Relaxed structures: V2B3

A uniaxial stress strained V2B3 along [100]. Positive strain is tensile. The atoms and the rest of the lattice relaxed, so that the only stress is the imposed one.

V2B3 (Cmcm), relaxed in r2SCAN+rVV10 (our DFT code):
{"group": "Cmcm", "cell": {"a": 3.016, "b": 18.319, "c": 2.967}, "sites": [["B", "4c", 0, 0.331, 0.25], ["B", "4c", 0, 0.3823, 0.75], ["B", "4c", 0, 0.4764, 0.75], ["V", "4c", 0, 0.0707, 0.75], ["V", "4c", 0, 0.2051, 0.25]]}

V2B3 (Cmcm), +1% uniaxial strain along [100], relaxed in r2SCAN (our DFT code):
{"group": "Cmcm", "cell": {"a": 3.052, "b": 18.307, "c": 2.964}, "sites": [["B", "4c", 0, 0.3309, 0.25], ["B", "4c", 0, 0.3823, 0.75], ["B", "4c", 0, 0.4764, 0.75], ["V", "4c", 0, 0.0707, 0.75], ["V", "4c", 0, 0.2049, 0.25]]}

V2B3 (Cmcm), +1% uniaxial strain along [100], relaxed in PBEsol (our DFT code):
{"group": "Cmcm", "cell": {"a": 3.03, "b": 18.264, "c": 2.957}, "sites": [["B", "4c", 0, 0.3307, 0.25], ["B", "4c", 0, 0.3821, 0.75], ["B", "4c", 0, 0.4763, 0.75], ["V", "4c", 0, 0.0707, 0.75], ["V", "4c", 0, 0.2049, 0.25]]}

V2B3 (Cmcm), +1% uniaxial strain along [100], relaxed in r2SCAN+rVV10 (our DFT code):
{"group": "Cmcm", "cell": {"a": 3.046, "b": 18.288, "c": 2.961}, "sites": [["B", "4c", 0, 0.3308, 0.75], ["B", "4c", 0, 0.3822, 0.25], ["B", "4c", 0, 0.4763, 0.25], ["V", "4c", 0, 0.0707, 0.25], ["V", "4c", 0, 0.2049, 0.75]]}

V2B3 (Cmcm), +1% uniaxial strain along [100], relaxed in HSE06 (our DFT code):
{"group": "Cmcm", "cell": {"a": 3.026, "b": 18.214, "c": 2.953}, "sites": [["B", "4c", 0, 0.3304, 0.75], ["B", "4c", 0, 0.3822, 0.25], ["B", "4c", 0, 0.4762, 0.25], ["V", "4c", 0, 0.0707, 0.25], ["V", "4c", 0, 0.2051, 0.75]]}

V2B3 (Cmcm), +2% uniaxial strain along [100], relaxed in r2SCAN (our DFT code):
{"group": "Cmcm", "cell": {"a": 3.082, "b": 18.277, "c": 2.959}, "sites": [["B", "4c", 0, 0.3307, 0.75], ["B", "4c", 0, 0.3822, 0.25], ["B", "4c", 0, 0.4763, 0.25], ["V", "4c", 0, 0.0706, 0.25], ["V", "4c", 0, 0.2047, 0.75]]}

V2B3 (Cmcm), +2% uniaxial strain along [100], relaxed in PBEsol (our DFT code):
{"group": "Cmcm", "cell": {"a": 3.06, "b": 18.233, "c": 2.951}, "sites": [["B", "4c", 0, 0.3306, 0.25], ["B", "4c", 0, 0.3821, 0.75], ["B", "4c", 0, 0.4763, 0.75], ["V", "4c", 0, 0.0707, 0.75], ["V", "4c", 0, 0.2048, 0.25]]}

V2B3 (Cmcm), +2% uniaxial strain along [100], relaxed in r2SCAN+rVV10 (our DFT code):
{"group": "Cmcm", "cell": {"a": 3.076, "b": 18.258, "c": 2.956}, "sites": [["B", "4c", 0, 0.3307, 0.25], ["B", "4c", 0, 0.3822, 0.75], ["B", "4c", 0, 0.4763, 0.75], ["V", "4c", 0, 0.0707, 0.75], ["V", "4c", 0, 0.2048, 0.25]]}

V2B3 (Cmcm), +2% uniaxial strain along [100], relaxed in HSE06 (our DFT code):
{"group": "Cmcm", "cell": {"a": 3.056, "b": 18.186, "c": 2.948}, "sites": [["B", "4c", 0, 0.3302, 0.25], ["B", "4c", 0, 0.3821, 0.75], ["B", "4c", 0, 0.4762, 0.75], ["V", "4c", 0, 0.0707, 0.75], ["V", "4c", 0, 0.205, 0.25]]}

V2B3 (Cmcm), +3% uniaxial strain along [100], relaxed in r2SCAN (our DFT code):
{"group": "Cmcm", "cell": {"a": 3.113, "b": 18.248, "c": 2.954}, "sites": [["B", "4c", 0, 0.3306, 0.25], ["B", "4c", 0, 0.3822, 0.75], ["B", "4c", 0, 0.4763, 0.75], ["V", "4c", 0, 0.0706, 0.75], ["V", "4c", 0, 0.2046, 0.25]]}

V2B3 (Cmcm), +3% uniaxial strain along [100], relaxed in PBEsol (our DFT code):
{"group": "Cmcm", "cell": {"a": 3.09, "b": 18.203, "c": 2.946}, "sites": [["B", "4c", 0, 0.3304, 0.25], ["B", "4c", 0, 0.3821, 0.75], ["B", "4c", 0, 0.4763, 0.75], ["V", "4c", 0, 0.0707, 0.75], ["V", "4c", 0, 0.2046, 0.25]]}

V2B3 (Cmcm), +3% uniaxial strain along [100], relaxed in SOGGA (VASP):
{"group": "Cmcm", "cell": {"a": 3.08, "b": 18.202, "c": 2.946}, "sites": [["B", "4c", 0, 0.3303, 0.25], ["B", "4c", 0, 0.382, 0.75], ["B", "4c", 0, 0.4763, 0.75], ["V", "4c", 0, 0.0707, 0.75], ["V", "4c", 0, 0.2046, 0.25]]}

V2B3 (Cmcm), +3% uniaxial strain along [100], relaxed in r2SCAN+rVV10 (our DFT code):
{"group": "Cmcm", "cell": {"a": 3.107, "b": 18.229, "c": 2.951}, "sites": [["B", "4c", 0, 0.3305, 0.75], ["B", "4c", 0, 0.3821, 0.25], ["B", "4c", 0, 0.4763, 0.25], ["V", "4c", 0, 0.0706, 0.25], ["V", "4c", 0, 0.2046, 0.75]]}

V2B3 (Cmcm), +3% uniaxial strain along [100], relaxed in HSE06 (our DFT code):
{"group": "Cmcm", "cell": {"a": 3.086, "b": 18.158, "c": 2.943}, "sites": [["B", "4c", 0, 0.3301, 0.25], ["B", "4c", 0, 0.3821, 0.75], ["B", "4c", 0, 0.4762, 0.75], ["V", "4c", 0, 0.0707, 0.75], ["V", "4c", 0, 0.2048, 0.25]]}

V2B3 (Cmcm), +3% uniaxial strain along [100], other dimensions held, relaxed in r2SCAN (our DFT code):
{"group": "Cmcm", "cell": {"a": 3.113, "b": 18.338, "c": 2.97}, "sites": [["B", "4c", 0, 0.3307, 0.25], ["B", "4c", 0, 0.3822, 0.75], ["B", "4c", 0, 0.4763, 0.75], ["V", "4c", 0, 0.0706, 0.75], ["V", "4c", 0, 0.2046, 0.25]]}

V2B3 (Cmcm), +3% uniaxial strain along [100], other dimensions held, relaxed in PBEsol (our DFT code):
{"group": "Cmcm", "cell": {"a": 3.09, "b": 18.295, "c": 2.962}, "sites": [["B", "4c", 0, 0.3306, 0.25], ["B", "4c", 0, 0.3821, 0.75], ["B", "4c", 0, 0.4763, 0.75], ["V", "4c", 0, 0.0707, 0.75], ["V", "4c", 0, 0.2046, 0.25]]}

V2B3 (Cmcm), +3% uniaxial strain along [100], other dimensions held, relaxed in r2SCAN+rVV10 (our DFT code):
{"group": "Cmcm", "cell": {"a": 3.107, "b": 18.319, "c": 2.967}, "sites": [["B", "4c", 0, 0.3307, 0.75], ["B", "4c", 0, 0.3822, 0.25], ["B", "4c", 0, 0.4763, 0.25], ["V", "4c", 0, 0.0707, 0.25], ["V", "4c", 0, 0.2046, 0.75]]}

V2B3 (Cmcm), +3% uniaxial strain along [100], other dimensions held, relaxed in HSE06 (our DFT code):
{"group": "Cmcm", "cell": {"a": 3.086, "b": 18.244, "c": 2.958}, "sites": [["B", "4c", 0, 0.3302, 0.25], ["B", "4c", 0, 0.3821, 0.75], ["B", "4c", 0, 0.4762, 0.75], ["V", "4c", 0, 0.0707, 0.75], ["V", "4c", 0, 0.2049, 0.25]]}
